Sr2VFeO5 (Fmm2)

The starting structure is that of Sr2Fe2O5 (C2/m), with the Fe on one of its sites replaced by V.

Method
VASP relaxed the atoms and the lattice in PBE+U, with PBE PAW potentials (O, V_pv, Fe_pv, Sr_sv), a 520 eV cutoff, Gaussian smearing of 0.05 eV, U = 3.25 eV on V d, U = 5.3 eV on Fe d and 5×5×5 k-points along the computed cell's own vectors. r2SCAN was run once at that geometry, with no U, from the same starting spins. The spins are collinear and spin–orbit coupling is left out, so no moment has an orbital part. An atom's moment is the part within a sphere round it, so the atoms' moments needn't add up to the cell's. In a test, such moments on V to Ni lay typically 0.2 to 0.4 μB from measured ordered moments. In a test, a search of spin orders like the one below ended with antiparallel spins for three in four known antiferromagnets, and with parallel ones for seven in eight ferromagnets.

Computing times, on virtual CPUs of a shared server
Method | k-points | Work | Runs | Total CPU time
PBE+U (VASP) | 5×5×5 | 1 cell of 18 atoms, relaxed | 8 | 5.4 h
r2SCAN (VASP) | 5×5×5 | 1 cell of 18 atoms, fixed geometry | 1 | 96 min
A total includes any relaxation, mostly from another method's geometry, and further runs for band edges, spin states, other properties or references, whose cells and meshes can differ.

The relaxed crystal lies within 0.1 Å of the higher symmetry Fmmm. In a test of crystals so near a higher symmetry, about one in twenty had stopped over 1 meV per atom short of its minimum. The PBE+U formation energy is against the pure elements, each relaxed by the same method but with no U on V or Fe. It includes the fitted corrections of Wang et al. (2021) that the Materials Project uses: −0.687 eV for each O, −1.700 eV for each V and −2.256 eV for each Fe. In a test on known compounds, such values lay typically 0.05 eV per atom from measured enthalpies, and over 0.18 in one case of ten. It doesn't show whether the crystal is stable against other compounds.

Structure
The crystal is orthorhombic (Fmm2). Its 18-atom cell in JSON:
{"lattice_angstrom": [[3.9807, -7.915, -0.0238], [3.9807, 7.915, -0.0238], [-3.9565, 0.0, 4.0806]], "species": ["O", "O", "O", "O", "O", "O", "O", "O", "O", "O", "V", "V", "Fe", "Fe", "Sr", "Sr", "Sr", "Sr"], "fractional": [[0.2502, 0.7498, 0.0], [0.7601, 0.2399, 0.5], [0.2402, 0.7598, 0.5], [0.7502, 0.2498, 0.0], [0.6153, 0.8342, 0.5], [0.3851, 0.1683, 0.5], [0.1658, 0.3847, 0.5], [0.8317, 0.6149, 0.5], [0.1648, 0.1651, 0.8299], [0.8349, 0.8352, 0.1701], [0.501, 0.9986, 0.5], [0.0014, 0.499, 0.5], [0.1797, 0.1802, 0.5], [0.8198, 0.8203, 0.5], [0.5894, 0.873, 0.9624], [0.4111, 0.1277, 0.0388], [0.127, 0.4106, 0.0376], [0.8723, 0.5889, 0.9612]]}

Spin moments in μB, in the same order of atoms:
PBE+U: 0.00 0.00 0.00 0.00 −0.16 0.15 0.16 −0.15 0.00 0.00 1.84 −1.84 4.15 −4.15 0.00 0.00 0.00 0.00
r2SCAN: 0.00 0.00 0.00 0.00 −0.20 0.20 0.20 −0.20 0.00 0.00 1.73 −1.73 3.91 −3.91 0.00 0.00 0.00 0.00

Results
Net spin moment of the 18-atom cell: PBE+U gives 0.00 μB, r2SCAN gives 0.00 μB
Formation energy: PBE+U gives −2.629 eV/atom
Volume: PBE+U gives 14.20 Å³ per atom

In PBE+U the state given has antiparallel spins that cancel, and a gap at the computed k-points. Its spins started with sizes of 3 μB on V and 5 μB on Fe. The crystal was first relaxed from a start with parallel spins, and two other patterns of signs were then tried at that geometry. The lower lay 44 meV per atom of Fe or V below the first state, so it was relaxed in its turn and is the one given. The first had parallel spins, with a net moment of 14.00 μB for this cell. An order that wasn't tried may lie lower. The relaxation kept the symmetry of the atoms and their starting spins. Any distortions of under 0.02 Å were then averaged out. The crystal started in the space group C2/m and ended in Fmm2. That change may belong to this one state at 0 K, and need not be seen in a sample.